Relaxed structures: Li4RhH4

In Li4RhH4, one Rh atom in 4 was replaced by Ni, Pd or Ir. All runs used one cell of 36 atoms, in which the atoms and the lattice relaxed.

Ni substituting for Rh in Li4RhH4 (I4/m), 1 in 4, relaxed in PBEsol (VASP):
{"group": "I4/m", "cell": {"a": 8.736, "c": 8.031}, "sites": [["H", "8h", 0.0966, 0.839, 0], ["H", "8h", 0.0993, 0.8334, 0.5], ["H", "16i", 0.0968, 0.3311, 0.2477], ["Li", "8h", 0.0817, 0.2964, 0], ["Li", "8h", 0.0845, 0.3044, 0.5], ["Li", "16i", 0.0879, 0.8032, 0.2498], ["Ni", "2a", 0, 0, 0], ["Rh", "2b", 0, 0, 0.5], ["Rh", "4d", 0, 0.5, 0.25]]}

Pd substituting for Rh in Li4RhH4 (I4/m), 1 in 4, relaxed in PBEsol (VASP):
{"group": "I4/m", "cell": {"a": 8.8, "c": 8.066}, "sites": [["H", "8h", 0.0966, 0.8335, 0.5], ["H", "8h", 0.1066, 0.8257, 0], ["H", "16i", 0.0954, 0.3322, 0.2483], ["Li", "8h", 0.0821, 0.3024, 0], ["Li", "8h", 0.0888, 0.3033, 0.5], ["Li", "16i", 0.0875, 0.8007, 0.2514], ["Pd", "2a", 0, 0, 0], ["Rh", "2b", 0, 0, 0.5], ["Rh", "4d", 0, 0.5, 0.25]]}

Ir substituting for Rh in Li4RhH4 (I4/m), 1 in 4, relaxed in PBEsol (VASP):
{"group": "I4/m", "cell": {"a": 8.796, "c": 8.085}, "sites": [["H", "8h", 0.0981, 0.8337, 0], ["H", "8h", 0.1007, 0.8344, 0.5], ["H", "16i", 0.1001, 0.3344, 0.25], ["Ir", "2a", 0, 0, 0], ["Li", "8h", 0.0817, 0.3034, 0.5], ["Li", "8h", 0.0844, 0.3029, 0], ["Li", "16i", 0.0837, 0.8043, 0.2508], ["Rh", "2b", 0, 0, 0.5], ["Rh", "4d", 0, 0.5, 0.25]]}
